Relaxed structures: MgZnSSe

Biaxial strain was applied to MgZnSSe in the (10-10) plane. Positive strain is tensile. Indices refer to the conventional cell of the ordered crystal (R3m). The atoms and the rest of the lattice relaxed, so that the only stress is the imposed one.

MgZnSSe (R3m), relaxed in LDA (CP2K):
{"group": "R3m", "cell": {"a": 3.963, "c": 38.988}, "sites": [["Mg", "3a", 0, 0, 0.5034], ["Mg", "3a", 0, 0, 0.9963], ["S", "3a", 0, 0, 0.1908], ["S", "3a", 0, 0, 0.9334], ["Se", "3a", 0, 0, 0.4376], ["Se", "3a", 0, 0, 0.6883], ["Zn", "3a", 0, 0, 0.2498], ["Zn", "3a", 0, 0, 0.7503]]}

MgZnSSe (R3m), -1.5% biaxial strain in the (10-10) plane, relaxed in r2SCAN (our DFT code):
{"group": "Cm", "cell": {"a": 7.027, "b": 3.942, "c": 13.109, "beta": 99.56}, "sites": [["Mg", "2a", 0.0047, 0, 0.0099], ["Mg", "2a", 0.4982, 0, 0.4888], ["S", "2a", 0.0646, 0, 0.1982], ["S", "2a", 0.3093, 0.5, 0.43], ["Se", "2a", 0.0612, 0.5, 0.6864], ["Se", "2a", 0.311, 0, 0.937], ["Zn", "2a", 0.25, 0.5, 0.2505], ["Zn", "2a", 0.2509, 0, 0.7491]]}

MgZnSSe (R3m), -1.5% biaxial strain in the (10-10) plane, relaxed in PBEsol (our DFT code):
{"group": "Cm", "cell": {"a": 6.998, "b": 3.923, "c": 13.076, "beta": 99.53}, "sites": [["Mg", "2a", 0.005, 0, 0.0107], ["Mg", "2a", 0.4985, 0, 0.4888], ["S", "2a", 0.0647, 0, 0.1992], ["S", "2a", 0.3091, 0.5, 0.4294], ["Se", "2a", 0.0612, 0.5, 0.6867], ["Se", "2a", 0.3107, 0, 0.9361], ["Zn", "2a", 0.2499, 0.5, 0.2503], ["Zn", "2a", 0.2509, 0, 0.7488]]}

MgZnSSe (R3m), -1.5% biaxial strain in the (10-10) plane, relaxed in LDA (CP2K):
{"group": "Cm", "cell": {"a": 6.96, "b": 3.903, "c": 12.981, "beta": 99.59}, "sites": [["Mg", "2a", 0.0087, 0, 0.0109], ["Mg", "2a", 0.4963, 0, 0.489], ["S", "2a", 0.0639, 0, 0.2005], ["S", "2a", 0.3068, 0.5, 0.4286], ["Se", "2a", 0.0613, 0.5, 0.6874], ["Se", "2a", 0.3139, 0, 0.9359], ["Zn", "2a", 0.2484, 0.5, 0.2497], ["Zn", "2a", 0.2506, 0, 0.7481]]}

MgZnSSe (R3m), +1.5% biaxial strain in the (10-10) plane, relaxed in r2SCAN (our DFT code):
{"group": "Cm", "cell": {"a": 6.841, "b": 4.062, "c": 13.544, "beta": 100.42}, "sites": [["Mg", "2a", 0.0021, 0, 0.0107], ["Mg", "2a", 0.4949, 0, 0.4901], ["S", "2a", 0.0668, 0, 0.1968], ["S", "2a", 0.3102, 0.5, 0.4284], ["Se", "2a", 0.0628, 0.5, 0.6858], ["Se", "2a", 0.3131, 0, 0.9357], ["Zn", "2a", 0.2491, 0, 0.7507], ["Zn", "2a", 0.2509, 0.5, 0.2518]]}

MgZnSSe (R3m), +1.5% biaxial strain in the (10-10) plane, relaxed in PBEsol (our DFT code):
{"group": "Cm", "cell": {"a": 6.803, "b": 4.042, "c": 13.511, "beta": 100.43}, "sites": [["Mg", "2a", 0.0051, 0.5, 0.5098], ["Mg", "2a", 0.4977, 0.5, 0.9885], ["S", "2a", 0.19, 0, 0.5724], ["S", "2a", 0.4327, 0.5, 0.8022], ["Se", "2a", 0.1872, 0.5, 0.0653], ["Se", "2a", 0.4371, 0, 0.3139], ["Zn", "2a", 0.2492, 0, 0.7483], ["Zn", "2a", 0.2511, 0.5, 0.2495]]}

MgZnSSe (R3m), +1.5% biaxial strain in the (10-10) plane, relaxed in LDA (CP2K):
{"group": "Cm", "cell": {"a": 6.77, "b": 4.022, "c": 13.41, "beta": 100.42}, "sites": [["Mg", "2a", 0.0048, 0.5, 0.5095], ["Mg", "2a", 0.4982, 0.5, 0.9888], ["S", "2a", 0.1899, 0, 0.5731], ["S", "2a", 0.432, 0.5, 0.801], ["Se", "2a", 0.1877, 0.5, 0.0656], ["Se", "2a", 0.4368, 0, 0.313], ["Zn", "2a", 0.2492, 0, 0.7488], ["Zn", "2a", 0.2514, 0.5, 0.2501]]}

MgZnSSe (R3m), +3% biaxial strain in the (10-10) plane, relaxed in r2SCAN (our DFT code):
{"group": "Cm", "cell": {"a": 6.755, "b": 4.122, "c": 13.761, "beta": 100.85}, "sites": [["Mg", "2a", 0.0065, 0.5, 0.5095], ["Mg", "2a", 0.4993, 0.5, 0.9891], ["S", "2a", 0.1891, 0, 0.5723], ["S", "2a", 0.4323, 0.5, 0.8037], ["Se", "2a", 0.186, 0.5, 0.0648], ["Se", "2a", 0.4365, 0, 0.3144], ["Zn", "2a", 0.2487, 0, 0.7476], ["Zn", "2a", 0.2517, 0.5, 0.2487]]}

MgZnSSe (R3m), +3% biaxial strain in the (10-10) plane, relaxed in PBEsol (our DFT code):
{"group": "Cm", "cell": {"a": 6.712, "b": 4.102, "c": 13.731, "beta": 100.93}, "sites": [["Mg", "2a", 0.0066, 0.5, 0.5094], ["Mg", "2a", 0.4991, 0.5, 0.9883], ["S", "2a", 0.1892, 0, 0.5732], ["S", "2a", 0.4317, 0.5, 0.8028], ["Se", "2a", 0.1863, 0.5, 0.0658], ["Se", "2a", 0.4364, 0, 0.314], ["Zn", "2a", 0.2487, 0, 0.7476], ["Zn", "2a", 0.252, 0.5, 0.2488]]}

MgZnSSe (R3m), +3% biaxial strain in the (10-10) plane, relaxed in LDA (CP2K):
{"group": "Cm", "cell": {"a": 6.681, "b": 4.082, "c": 13.625, "beta": 100.83}, "sites": [["Mg", "2a", 0.007, 0.5, 0.5089], ["Mg", "2a", 0.4996, 0.5, 0.9889], ["S", "2a", 0.1897, 0, 0.5737], ["S", "2a", 0.4308, 0.5, 0.8017], ["Se", "2a", 0.1866, 0.5, 0.0663], ["Se", "2a", 0.4357, 0, 0.3131], ["Zn", "2a", 0.2486, 0, 0.748], ["Zn", "2a", 0.252, 0.5, 0.2494]]}

MgZnSSe (R3m), +3% biaxial strain in the (10-10) plane, other dimensions held, relaxed in r2SCAN (our DFT code):
{"group": "Cm", "cell": {"a": 6.932, "b": 4.122, "c": 13.715, "beta": 99.7}, "sites": [["Mg", "2a", 0.0066, 0.5, 0.5102], ["Mg", "2a", 0.4991, 0.5, 0.9898], ["S", "2a", 0.1903, 0, 0.5718], ["S", "2a", 0.4326, 0.5, 0.8034], ["Se", "2a", 0.1866, 0.5, 0.0642], ["Se", "2a", 0.436, 0, 0.3138], ["Zn", "2a", 0.2484, 0, 0.7478], ["Zn", "2a", 0.2505, 0.5, 0.2491]]}

MgZnSSe (R3m), +3% biaxial strain in the (10-10) plane, other dimensions held, relaxed in PBEsol (our DFT code):
{"group": "Cm", "cell": {"a": 6.898, "b": 4.102, "c": 13.68, "beta": 99.68}, "sites": [["Mg", "2a", 0.0069, 0.5, 0.5101], ["Mg", "2a", 0.4989, 0.5, 0.9891], ["S", "2a", 0.1907, 0, 0.5726], ["S", "2a", 0.432, 0.5, 0.8025], ["Se", "2a", 0.1869, 0.5, 0.0652], ["Se", "2a", 0.4356, 0, 0.3134], ["Zn", "2a", 0.2484, 0, 0.7479], ["Zn", "2a", 0.2505, 0.5, 0.2493]]}

MgZnSSe (R3m), +3% biaxial strain in the (10-10) plane, other dimensions held, relaxed in LDA (CP2K):
{"group": "Cm", "cell": {"a": 6.864, "b": 4.082, "c": 13.579, "beta": 99.7}, "sites": [["Mg", "2a", 0.0085, 0.5, 0.5107], ["Mg", "2a", 0.4995, 0.5, 0.9889], ["S", "2a", 0.192, 0, 0.5735], ["S", "2a", 0.4307, 0.5, 0.8009], ["Se", "2a", 0.1873, 0.5, 0.0652], ["Se", "2a", 0.4345, 0, 0.3127], ["Zn", "2a", 0.2479, 0, 0.7483], ["Zn", "2a", 0.2497, 0.5, 0.2497]]}
